Relaxed structures: BSe

In a sheet of BSe, one B atom in 32 was replaced by C, Si or Ga. All runs used one cell of 64 atoms, in which the atoms and the in-plane lattice relaxed.

C substituting for B in a sheet of BSe, 1 in 32, spin-polarized, relaxed in r2SCAN:
64
Lattice="13.0542 0 0 -6.5271 11.3053 0 0 0 16.556" pbc="T T F"
Se 4.895 0.943 6.514
Se 8.159 0.943 6.514
Se 0 3.771 6.514
Se 3.265 3.768 6.514
Se 6.527 3.768 6.518
Se 9.79 3.768 6.514
Se -1.631 6.595 6.518
Se 1.631 6.595 6.518
Se 4.896 6.594 6.514
Se 8.158 6.594 6.514
Se -3.262 9.42 6.514
Se 0 9.42 6.518
Se 3.262 9.42 6.514
Se 1.622 0.936 6.551
Se 11.432 0.936 6.551
Se 6.527 9.433 6.551
B -1.633 2.835 7.437
B 1.633 2.835 7.437
B 4.896 2.826 7.437
B 8.159 2.826 7.437
B -3.262 5.654 7.437
B 0 5.654 7.438
B 3.262 5.654 7.437
B 6.527 5.652 7.437
B -4.888 8.474 7.437
B -1.631 8.478 7.438
B 1.631 8.478 7.438
B 4.888 8.474 7.437
B -3.255 11.302 7.437
B 0 11.303 7.437
B 3.255 11.302 7.437
B 0 0 7.492
C 0 0 9.083
B -1.626 2.831 9.117
B 1.626 2.831 9.117
B 4.895 2.826 9.12
B 8.159 2.826 9.12
B -3.262 5.653 9.12
B 0 5.651 9.121
B 3.262 5.653 9.12
B 6.527 5.653 9.12
B -4.888 8.481 9.117
B -1.633 8.48 9.121
B 1.633 8.48 9.121
B 4.888 8.481 9.117
B -3.262 11.298 9.117
B 0 11.304 9.12
B 3.262 11.298 9.117
Se 0 1.906 10.014
Se 3.26 1.882 10.032
Se 6.527 1.883 10.036
Se 9.794 1.882 10.032
Se -1.632 4.709 10.04
Se 1.632 4.709 10.04
Se 4.895 4.711 10.036
Se 8.16 4.711 10.036
Se -3.265 7.538 10.04
Se 0 7.537 10.037
Se 3.265 7.538 10.04
Se 6.527 7.541 10.032
Se -4.876 10.352 10.014
Se -1.633 10.364 10.04
Se 1.633 10.364 10.04
Se 4.876 10.352 10.014

C substituting for B in a sheet of BSe, 1 in 32, spin-polarized, relaxed in PBEsol:
64
Lattice="12.9522 0 0 -6.4761 11.2169 0 0 0 16.556" pbc="T T F"
Se 1.607 0.928 6.544
Se 4.858 0.936 6.514
Se 8.094 0.936 6.514
Se 11.345 0.928 6.544
Se 0 3.742 6.51
Se 3.24 3.739 6.514
Se 6.476 3.739 6.515
Se 9.712 3.739 6.514
Se -1.618 6.544 6.517
Se 1.618 6.544 6.517
Se 4.858 6.541 6.514
Se 8.094 6.541 6.514
Se -3.235 9.346 6.51
Se 0 9.346 6.517
Se 3.235 9.346 6.51
Se 6.476 9.361 6.544
B -1.619 2.811 7.435
B 1.619 2.811 7.435
B 4.858 2.805 7.44
B 8.094 2.805 7.44
B -3.236 5.61 7.441
B 0 5.611 7.441
B 3.236 5.61 7.441
B 6.476 5.607 7.44
B -4.852 8.41 7.435
B -1.617 8.412 7.441
B 1.617 8.412 7.441
B 4.852 8.41 7.435
B -3.233 11.214 7.435
B 0 11.215 7.441
B 3.233 11.214 7.435
B 0 0 7.496
C 0 0 9.085
B 6.476 -0.001 9.123
B -1.614 2.803 9.112
B 1.614 2.803 9.112
B 4.859 2.805 9.121
B 8.094 2.805 9.121
B -3.237 5.609 9.123
B 0 5.607 9.121
B 3.237 5.609 9.123
B 6.476 5.607 9.121
B -4.856 8.418 9.112
B -1.62 8.413 9.121
B 1.62 8.413 9.121
B 4.856 8.418 9.112
B -3.242 11.213 9.112
B 3.242 11.213 9.112
Se 0 1.869 10.005
Se 3.234 1.867 10.033
Se 6.476 1.869 10.043
Se 9.718 1.867 10.033
Se -1.614 4.666 10.046
Se 1.614 4.666 10.046
Se 4.856 4.674 10.043
Se 8.096 4.674 10.043
Se -3.242 7.486 10.046
Se 0 7.478 10.044
Se 3.242 7.486 10.046
Se 6.476 7.482 10.033
Se -4.858 10.283 10.005
Se -1.628 10.282 10.046
Se 1.628 10.282 10.046
Se 4.858 10.283 10.005

Si substituting for B in a sheet of BSe, 1 in 32, spin-polarized, relaxed in r2SCAN:
64
Lattice="13.112 0 0 -6.556 11.3554 0 0 0 16.556" pbc="T T F"
Se 4.914 0.946 6.524
Se 8.198 0.946 6.524
Se 1.675 0.967 6.466
Se 11.437 0.967 6.466
Se 0 3.788 6.518
Se 3.276 3.783 6.524
Se 6.556 3.785 6.526
Se 9.836 3.783 6.524
Se -1.639 6.624 6.512
Se 1.639 6.624 6.512
Se 4.918 6.627 6.524
Se 8.194 6.627 6.524
Se 6.556 9.421 6.466
Se -3.275 9.461 6.518
Se 0 9.463 6.512
Se 3.275 9.461 6.518
B 0 0 7.231
B -1.631 2.842 7.441
B 1.631 2.842 7.441
B 4.914 2.837 7.441
B 8.198 2.837 7.441
B -3.271 5.681 7.43
B 0 5.681 7.427
B 3.272 5.681 7.43
B 6.556 5.682 7.441
B -4.91 8.522 7.441
B -1.636 8.515 7.427
B 1.636 8.515 7.427
B 4.91 8.522 7.441
B -3.279 11.347 7.441
B 0 11.348 7.43
B 3.279 11.347 7.441
B 4.922 2.842 9.123
B 8.19 2.842 9.123
B -1.654 2.869 9.13
B 1.655 2.869 9.13
B -3.273 5.68 9.107
B 0 5.684 9.109
B 3.273 5.68 9.107
B 6.556 5.672 9.123
B -4.899 8.488 9.13
B -1.634 8.513 9.109
B 1.634 8.513 9.109
B 4.899 8.488 9.13
B -3.244 11.354 9.13
B 0 11.35 9.107
B 3.244 11.354 9.13
Si 0 0 9.177
Se 3.276 1.891 10.041
Se 6.556 1.89 10.033
Se 9.836 1.891 10.041
Se 4.914 4.733 10.033
Se 8.198 4.733 10.033
Se -1.648 4.753 10.024
Se 1.648 4.753 10.024
Se -3.264 7.552 10.024
Se 0 7.57 10.024
Se 3.264 7.552 10.024
Se 6.556 7.573 10.041
Se -1.616 10.406 10.024
Se 1.616 10.406 10.024
Se 0 2.081 10.166
Se -4.754 10.315 10.166
Se 4.754 10.315 10.166

Si substituting for B in a sheet of BSe, 1 in 32, spin-polarized, relaxed in PBEsol:
64
Lattice="13.0146 0 0 -6.5073 11.271 0 0 0 16.556" pbc="T T F"
Se 4.877 0.939 6.523
Se 8.137 0.939 6.523
Se 1.669 0.964 6.458
Se 11.345 0.964 6.458
Se 0 3.759 6.516
Se 3.252 3.754 6.523
Se 6.507 3.757 6.525
Se 9.762 3.754 6.523
Se -1.627 6.575 6.511
Se 1.627 6.575 6.511
Se 4.882 6.577 6.523
Se 8.133 6.577 6.523
Se 6.507 9.344 6.458
Se -3.252 9.391 6.516
Se 0 9.393 6.511
Se 3.252 9.391 6.516
B 0 0 7.21
B -1.62 2.819 7.442
B 1.62 2.819 7.442
B 4.877 2.816 7.443
B 8.137 2.816 7.443
B -3.247 5.639 7.431
B 0 5.639 7.43
B 3.247 5.639 7.431
B 6.507 5.639 7.443
B -4.876 8.459 7.442
B -1.624 8.452 7.43
B 1.624 8.452 7.43
B 4.876 8.459 7.442
B -3.256 11.264 7.442
B 0 11.264 7.431
B 3.256 11.264 7.442
B 3.284 -0.001 9.128
B 9.731 -0.001 9.128
B -1.641 2.844 9.128
B 1.641 2.844 9.128
B 4.887 2.821 9.124
B 8.128 2.821 9.124
B -3.252 5.637 9.107
B 0 5.639 9.109
B 3.252 5.637 9.107
B 6.507 5.629 9.124
B -4.865 8.428 9.128
B 4.865 8.428 9.128
B -1.624 8.451 9.109
B 1.624 8.451 9.109
B 0 11.269 9.107
Si 0 0 9.156
Se 3.251 1.877 10.044
Se 6.507 1.876 10.037
Se 9.763 1.877 10.044
Se -1.635 4.717 10.027
Se 1.635 4.717 10.027
Se 4.878 4.698 10.037
Se 8.136 4.698 10.037
Se -3.24 7.496 10.027
Se 0 7.514 10.027
Se 3.24 7.496 10.027
Se 6.507 7.517 10.044
Se -1.604 10.328 10.027
Se 1.604 10.328 10.027
Se 0 2.075 10.172
Se -4.71 10.234 10.172
Se 4.71 10.234 10.172

Ga substituting for B in a sheet of BSe, 1 in 32, relaxed in r2SCAN:
64
Lattice="13.1127 0 0 -6.5564 11.3559 0 0 0 16.556" pbc="T T F"
Se 1.682 0.971 6.441
Se 11.431 0.971 6.441
Se 6.556 9.414 6.441
Se 4.912 0.945 6.525
Se 8.201 0.945 6.525
Se 0 3.784 6.52
Se 3.274 3.782 6.525
Se 6.556 3.785 6.526
Se 9.839 3.782 6.525
Se -1.64 6.624 6.505
Se 1.64 6.624 6.505
Se 4.918 6.63 6.525
Se 8.194 6.63 6.525
Se -3.28 9.464 6.52
Se 0 9.464 6.505
Se 3.28 9.464 6.52
B 0 0 7.166
B 6.556 0.002 7.423
B -1.627 2.837 7.448
B 1.627 2.837 7.448
B 4.915 2.838 7.441
B 8.198 2.838 7.441
B 0 5.682 7.424
B 3.28 5.677 7.423
B 6.556 5.681 7.441
B 9.833 5.677 7.423
B -4.913 8.529 7.448
B -1.635 8.515 7.424
B 1.635 8.515 7.424
B 4.913 8.529 7.448
B -3.286 11.346 7.448
B 3.286 11.346 7.448
B 4.916 2.838 9.123
B 8.196 2.838 9.123
B -1.636 2.866 9.142
B 1.636 2.866 9.142
B -3.274 5.68 9.1
B 0 5.685 9.106
B 3.274 5.68 9.1
B 6.556 5.679 9.123
B -4.893 8.507 9.142
B -1.633 8.514 9.106
B 1.633 8.514 9.106
B 4.893 8.507 9.142
B -3.257 11.34 9.142
B 3.257 11.34 9.142
B 0 11.351 9.1
Ga 0 0 9.159
Se 3.277 1.892 10.045
Se 6.556 1.889 10.031
Se 9.835 1.892 10.045
Se 4.914 4.734 10.031
Se 8.199 4.734 10.031
Se -1.662 4.76 10.015
Se 1.662 4.76 10.015
Se -3.265 7.537 10.015
Se 3.265 7.537 10.015
Se 0 7.571 10.024
Se 6.556 7.572 10.045
Se -1.604 10.415 10.015
Se 1.604 10.415 10.015
Se 0 2.119 10.219
Se -4.721 10.296 10.219
Se 4.721 10.296 10.219

Ga substituting for B in a sheet of BSe, 1 in 32, relaxed in PBEsol:
64
Lattice="13.0164 0 0 -6.5082 11.2725 0 0 0 16.556" pbc="T T F"
Se 1.676 0.968 6.433
Se 11.341 0.968 6.433
Se 6.508 9.337 6.433
Se 4.875 0.937 6.525
Se 8.141 0.937 6.525
Se 0 3.755 6.519
Se 3.249 3.753 6.525
Se 6.508 3.757 6.525
Se 9.767 3.753 6.525
Se -1.628 6.575 6.504
Se 1.628 6.575 6.504
Se 4.882 6.582 6.525
Se 8.134 6.582 6.525
Se -3.256 9.395 6.519
Se 0 9.394 6.504
Se 3.256 9.395 6.519
B 0 0 7.147
B 6.508 0.001 7.424
B -1.614 2.814 7.45
B 1.614 2.814 7.45
B 4.878 2.817 7.443
B 8.138 2.817 7.443
B 0 5.64 7.427
B 3.255 5.636 7.424
B 6.508 5.639 7.443
B 9.761 5.636 7.424
B -4.878 8.468 7.45
B -1.624 8.453 7.427
B 1.624 8.453 7.427
B 4.878 8.468 7.45
B -3.264 11.263 7.45
B 3.264 11.263 7.45
Ga 0 0 9.138
B -1.623 2.841 9.141
B 1.623 2.841 9.141
B 4.879 2.817 9.123
B 8.137 2.817 9.123
B -3.251 5.638 9.098
B 0 5.641 9.107
B 3.251 5.638 9.098
B 6.508 5.638 9.123
B -4.859 8.447 9.141
B 4.859 8.447 9.141
B -1.623 8.452 9.107
B 1.623 8.452 9.107
B -3.236 11.257 9.141
B 0 11.269 9.098
B 3.236 11.257 9.141
Se 3.252 1.878 10.046
Se 6.508 1.874 10.032
Se 9.764 1.878 10.046
Se -1.65 4.723 10.017
Se 1.65 4.723 10.017
Se 4.877 4.699 10.032
Se 8.139 4.699 10.032
Se -3.243 7.482 10.017
Se 0 7.515 10.028
Se 3.243 7.482 10.017
Se 6.508 7.517 10.046
Se -1.593 10.34 10.017
Se 1.593 10.34 10.017
Se 0 2.108 10.227
Se -4.682 10.218 10.227
Se 4.682 10.218 10.227
